Computed properties of Ru6GeSi (P4/mmm)

The starting structure is that of Fe3Ge (Pm-3m), with Fe replaced by Ru and half of the Ge replaced by Si in one ordered arrangement.

We optimised the atoms and lattice with plane-wave PBE in Quantum ESPRESSO, keeping the symmetry. We then ran r2SCAN+rVV10 (VASP) and all-electron LDA (FLEUR) on the result. For comparison we relaxed it with the machine-learned potential PET-OMat-S.

Computing times, on virtual CPUs of a shared server
Method | k-points | One run
PBE (Quantum ESPRESSO) | 9×9×5 | 2.8 min on 8 CPUs
LDA (FLEUR) | 9×9×5 | not given
r2SCAN+rVV10 (VASP) | 9×9×5 | not given
PET-OMat-S | n/a | under 1 s on 1 CPU
One run is the wall time to compute the 8-atom cell from scratch, at fixed geometry with those k-points, plus any analysis of its bands, orbitals and charges, which differs between methods.

A machine-learned potential finds that this structure, once disturbed, distorts and gains at least 168 meV per atom. The density of states is a broadened average over interpolated bands, and can be 20% or more from the value at the Fermi level itself. Bulk Ru6GeSi was computed with parallel spins. At its relaxed geometry under PBE, one antiparallel start ends within 15 meV per magnetic atom, so the true order is left open.

The crystal is tetragonal (P4/mmm). Its primitive cell in extended XYZ format, in Å:
8
Lattice="3.834 0 0 0 3.834 0 0 0 7.5147" pbc="T T T"
Si 0 0 3.757
Ge 0 0 0
Ru 1.917 1.917 0
Ru 1.917 0 1.928
Ru 0 1.917 1.928
Ru 1.917 1.917 3.757
Ru 1.917 0 5.587
Ru 0 1.917 5.587

At 0 K, PET-OMat-S finds it unstable, with imaginary vibration at the zone centre (down to 73i cm⁻¹). In PBE it is unstable against its elements.

Property | Method and value
Formation energy (eV/atom) | PBE gives 0.144, PET-OMat-S gives 0.125
Spin moment per atom (μB) | PBE gives 0.15, r2SCAN+rVV10 gives 0.69, LDA gives 0.00
Volume per atom (Å³) | PBE gives 13.81, PET-OMat-S gives 13.88
Bulk modulus (GPa) | PET-OMat-S gives 240
Density of states at E_F (states/eV per atom) | PBE gives 1.68, r2SCAN+rVV10 gives 1.12, LDA gives 1.74

It has no band gap in PBE, and the states at the Fermi level are mainly Ru d.